Relaxed structures: Mg2GeSiN4

Shear strain was applied to Mg2GeSiN4 between [100] and [010]. The strain is the decrease of the right angle between them, in hundredths of a radian. Indices refer to the conventional cell of the ordered crystal (Pc). Only the atoms relaxed in the strained cells.

Mg2GeSiN4 (Pc), relaxed in r2SCAN (VASP):
{"group": "Pc", "cell": {"a": 5.078, "b": 5.384, "c": 8.255, "beta": 127.82}, "sites": [["Ge", "2a", 0.6252, 0.1776, 0.6261], ["Mg", "2a", 0.113, 0.1689, 0.1226], ["Mg", "2a", 0.3658, 0.3386, 0.8764], ["N", "2a", 0.2363, 0.3046, 0.3939], ["N", "2a", 0.5574, 0.1566, 0.1542], ["N", "2a", 0.7587, 0.3659, 0.8555], ["N", "2a", 0.9609, 0.1953, 0.5967], ["Si", "2a", 0.8747, 0.3215, 0.3747]]}

Mg2GeSiN4 (Pc), relaxed in LDA (SIESTA):
{"group": "Pc", "cell": {"a": 5.068, "b": 5.359, "c": 8.247, "beta": 127.76}, "sites": [["Ge", "2a", 0.6248, 0.1774, 0.626], ["Mg", "2a", 0.1136, 0.17, 0.1223], ["Mg", "2a", 0.3665, 0.3379, 0.8766], ["N", "2a", 0.2357, 0.3043, 0.393], ["N", "2a", 0.5559, 0.1582, 0.1536], ["N", "2a", 0.758, 0.365, 0.8562], ["N", "2a", 0.963, 0.1954, 0.5976], ["Si", "2a", 0.8744, 0.3215, 0.3747]]}

Mg2GeSiN4 (Pc), +1.5% shear strain between [100] and [010], relaxed in r2SCAN (VASP):
16
Lattice="5.0782 0.0381 -0.0005 0.0403 5.3833 0 -5.0614 -0.038 6.521" pbc="T T T"
N 4.421 4.366 0.631
Mg -0.041 0.904 0.798
Ge 2.567 4.445 0.823
N 2.055 0.863 1.005
N 2.076 3.434 2.319
Si 2.557 1.749 2.442
Mg -0.022 3.556 2.455
N -0.782 1.635 2.567
N 1.869 1.067 3.889
Ge 0.015 0.954 4.081
Mg -2.542 4.45 4.061
N -0.445 4.541 4.266
N -0.46 1.971 5.578
Mg -2.562 1.799 5.714
Si 0.044 3.652 5.704
N -3.296 3.72 5.83

Mg2GeSiN4 (Pc), +1.5% shear strain between [100] and [010], relaxed in PBEsol (Quantum ESPRESSO):
16
Lattice="5.0881 0.0382 0.0003 0.0404 5.3888 0 -5.0703 -0.038 6.5453" pbc="T T T"
N 4.428 4.368 0.636
Mg -0.041 0.908 0.8
Ge 2.572 4.449 0.827
N 2.06 0.863 1.009
N 2.08 3.44 2.325
Si 2.561 1.75 2.452
Mg -0.022 3.562 2.465
N -0.782 1.634 2.579
N 1.872 1.07 3.906
Ge 0.016 0.955 4.097
Mg -2.545 4.452 4.076
N -0.444 4.546 4.282
N -0.46 1.97 5.597
Mg -2.566 1.798 5.736
Si 0.044 3.657 5.726
N -3.3 3.728 5.854

Mg2GeSiN4 (Pc), +1.5% shear strain between [100] and [010], relaxed in LDA (SIESTA):
16
Lattice="5.0679 0.0379 0.0004 0.0403 5.3593 0 -5.05 -0.0378 6.5197" pbc="T T T"
N 4.418 4.346 0.638
Mg -0.037 0.906 0.796
Ge 2.561 4.425 0.823
N 2.046 0.868 1.002
N 2.066 3.423 2.323
Si 2.55 1.741 2.443
Mg -0.019 3.543 2.456
N -0.779 1.627 2.561
N 1.872 1.063 3.895
Ge 0.015 0.949 4.08
Mg -2.531 4.424 4.059
N -0.447 4.512 4.261
N -0.465 1.958 5.582
Mg -2.554 1.787 5.714
Si 0.043 3.635 5.704
N -3.286 3.706 5.823

Mg2GeSiN4 (Pc), +3% shear strain between [100] and [010], relaxed in r2SCAN (VASP):
16
Lattice="5.0782 0.0762 -0.0005 0.0807 5.3833 0 -5.0614 -0.076 6.521" pbc="T T T"
N 4.451 4.399 0.633
Mg -0.036 0.9 0.797
Ge 2.598 4.462 0.824
N 2.059 0.882 1.006
N 2.098 3.454 2.319
Si 2.568 1.767 2.441
Mg 0.003 3.551 2.456
N -0.771 1.63 2.566
N 1.879 1.082 3.888
Ge 0.025 0.952 4.08
Mg -2.506 4.426 4.063
N -0.409 4.541 4.265
N -0.442 1.972 5.578
Mg -2.547 1.775 5.713
Si 0.073 3.652 5.705
N -3.267 3.697 5.832

Mg2GeSiN4 (Pc), +3% shear strain between [100] and [010], relaxed in PBEsol (Quantum ESPRESSO):
16
Lattice="5.0881 0.0763 0.0003 0.0808 5.3888 0 -5.0703 -0.0761 6.5453" pbc="T T T"
N 4.459 4.401 0.637
Mg -0.035 0.903 0.799
Ge 2.603 4.466 0.828
N 2.064 0.883 1.01
N 2.103 3.461 2.326
Si 2.573 1.768 2.451
Mg 0.003 3.557 2.466
N -0.771 1.629 2.578
N 1.881 1.085 3.904
Ge 0.025 0.953 4.096
Mg -2.51 4.428 4.077
N -0.408 4.547 4.281
N -0.442 1.971 5.596
Mg -2.551 1.774 5.735
Si 0.073 3.656 5.726
N -3.271 3.705 5.855

Mg2GeSiN4 (Pc), +3% shear strain between [100] and [010], relaxed in LDA (SIESTA):
16
Lattice="5.0679 0.0759 0.0004 0.0805 5.3593 0 -5.05 -0.0756 6.5197" pbc="T T T"
N 4.448 4.379 0.639
Mg -0.032 0.901 0.795
Ge 2.592 4.442 0.824
N 2.05 0.887 1.003
N 2.088 3.444 2.324
Si 2.562 1.76 2.442
Mg 0.006 3.538 2.456
N -0.767 1.623 2.56
N 1.881 1.078 3.894
Ge 0.024 0.947 4.079
Mg -2.495 4.4 4.06
N -0.412 4.512 4.261
N -0.447 1.959 5.581
Mg -2.539 1.762 5.714
Si 0.072 3.635 5.705
N -3.258 3.684 5.824

Mg2GeSiN4 (Pc), +4.5% shear strain between [100] and [010], relaxed in r2SCAN (VASP):
16
Lattice="5.0782 0.1144 -0.0005 0.121 5.3833 0 -5.0614 -0.114 6.521" pbc="T T T"
N 4.482 4.432 0.634
Mg -0.03 0.895 0.795
Ge 2.629 4.479 0.826
N 2.064 0.903 1.006
N 2.12 3.475 2.32
Si 2.58 1.786 2.44
Mg 0.028 3.546 2.457
N -0.76 1.625 2.565
N 1.888 1.098 3.886
Ge 0.035 0.95 4.079
Mg -2.47 4.403 4.064
N -0.374 4.541 4.265
N -0.424 1.973 5.577
Mg -2.531 1.751 5.712
Si 0.102 3.651 5.705
N -3.238 3.675 5.833

Mg2GeSiN4 (Pc), +4.5% shear strain between [100] and [010], relaxed in PBEsol (Quantum ESPRESSO):
16
Lattice="5.0881 0.1145 0.0003 0.1213 5.3888 0 -5.0703 -0.1141 6.5453" pbc="T T T"
N 4.489 4.435 0.639
Mg -0.03 0.898 0.798
Ge 2.634 4.483 0.829
N 2.068 0.903 1.01
N 2.125 3.481 2.326
Si 2.584 1.787 2.45
Mg 0.029 3.552 2.467
N -0.759 1.624 2.577
N 1.891 1.101 3.903
Ge 0.035 0.951 4.095
Mg -2.474 4.404 4.079
N -0.373 4.547 4.281
N -0.424 1.972 5.596
Mg -2.535 1.749 5.734
Si 0.102 3.655 5.727
N -3.242 3.683 5.856

Mg2GeSiN4 (Pc), +4.5% shear strain between [100] and [010], relaxed in LDA (SIESTA):
16
Lattice="5.0679 0.1138 0.0004 0.1208 5.3593 0 -5.05 -0.1134 6.5197" pbc="T T T"
N 4.479 4.413 0.64
Mg -0.027 0.896 0.793
Ge 2.623 4.459 0.826
N 2.054 0.908 1.003
N 2.111 3.465 2.325
Si 2.573 1.778 2.442
Mg 0.032 3.533 2.457
N -0.756 1.619 2.559
N 1.891 1.093 3.893
Ge 0.033 0.944 4.078
Mg -2.459 4.376 4.062
N -0.376 4.512 4.26
N -0.43 1.96 5.58
Mg -2.523 1.738 5.713
Si 0.101 3.634 5.705
N -3.229 3.662 5.825
